Relaxed structures: PtNi5Si3

Biaxial strain was applied to PtNi5Si3 in the (001) plane. Positive strain is tensile. Indices refer to the conventional cell of the ordered crystal (Amm2). On the hexagonal axes of the simpler crystal in which Ni and Pt aren't told apart, (001) is of the type {11-20}. The atoms and the rest of the lattice relaxed, so that the only stress is the imposed one.

PtNi5Si3 (Amm2), -2.4% biaxial strain in the (001) plane, relaxed in PBEsol (VASP) (doubtful):
{"group": "Amm2", "cell": {"a": 2.993, "b": 10.482, "c": 6.529}, "sites": [["Ni", "2b", 0.5, 0, 0.3698], ["Ni", "4d", 0, 0.1393, 0.1389], ["Ni", "4e", 0.5, 0.2, 0.8236], ["Pt", "2a", 0, 0, 0.7191], ["Si", "2b", 0.5, 0, 0.0103], ["Si", "4d", 0, 0.1694, 0.4879]]}

PtNi5Si3 (Amm2), -1.2% biaxial strain in the (001) plane, relaxed in PBEsol (VASP) (doubtful):
{"group": "Amm2", "cell": {"a": 3.03, "b": 10.611, "c": 6.422}, "sites": [["Ni", "2b", 0.5, 0, 0.3714], ["Ni", "4d", 0, 0.1384, 0.1375], ["Ni", "4e", 0.5, 0.2002, 0.8208], ["Pt", "2a", 0, 0, 0.7213], ["Si", "2b", 0.5, 0, 0.0118], ["Si", "4d", 0, 0.17, 0.4894]]}

PtNi5Si3 (Amm2), +1.2% biaxial strain in the (001) plane, relaxed in PBEsol (VASP) (doubtful):
{"group": "Amm2", "cell": {"a": 3.103, "b": 10.868, "c": 6.239}, "sites": [["Ni", "2b", 0.5, 0, 0.6256], ["Ni", "4d", 0, 0.1369, 0.8649], ["Ni", "4e", 0.5, 0.2007, 0.1837], ["Pt", "2a", 0, 0, 0.2757], ["Si", "2b", 0.5, 0, 0.9864], ["Si", "4d", 0, 0.1714, 0.5076]]}

PtNi5Si3 (Amm2), +2.4% biaxial strain in the (001) plane, relaxed in PBEsol (VASP) (doubtful):
{"group": "Amm2", "cell": {"a": 3.14, "b": 10.997, "c": 6.157}, "sites": [["Ni", "2b", 0.5, 0, 0.6243], ["Ni", "4d", 0, 0.1361, 0.8661], ["Ni", "4e", 0.5, 0.201, 0.1854], ["Pt", "2a", 0, 0, 0.2746], ["Si", "2b", 0.5, 0, 0.986], ["Si", "4d", 0, 0.1721, 0.5061]]}

PtNi5Si3 (Amm2), +2.4% biaxial strain in the (001) plane, relaxed in r2SCAN (VASP) (doubtful: it relaxed to a cell whose proportions differ from the given one's by over 8%):
{"group": "Amm2", "cell": {"a": 3.339, "b": 10.663, "c": 6.067}, "sites": [["Ni", "2b", 0.5, 0, 0.6188], ["Ni", "4d", 0, 0.131, 0.8699], ["Ni", "4e", 0.5, 0.2052, 0.1837], ["Pt", "2a", 0, 0, 0.2686], ["Si", "2b", 0.5, 0, 0.9885], ["Si", "4d", 0, 0.1727, 0.5085]]}

PtNi5Si3 (Amm2), +2.4% biaxial strain in the (001) plane, other dimensions held, relaxed in PBEsol (VASP) (doubtful):
{"group": "Amm2", "cell": {"a": 3.14, "b": 10.997, "c": 6.325}, "sites": [["Ni", "2b", 0.5, 0, 0.6274], ["Ni", "4d", 0, 0.137, 0.865], ["Ni", "4e", 0.5, 0.2009, 0.1811], ["Pt", "2a", 0, 0, 0.2768], ["Si", "2b", 0.5, 0, 0.9879], ["Si", "4d", 0, 0.1711, 0.5078]]}
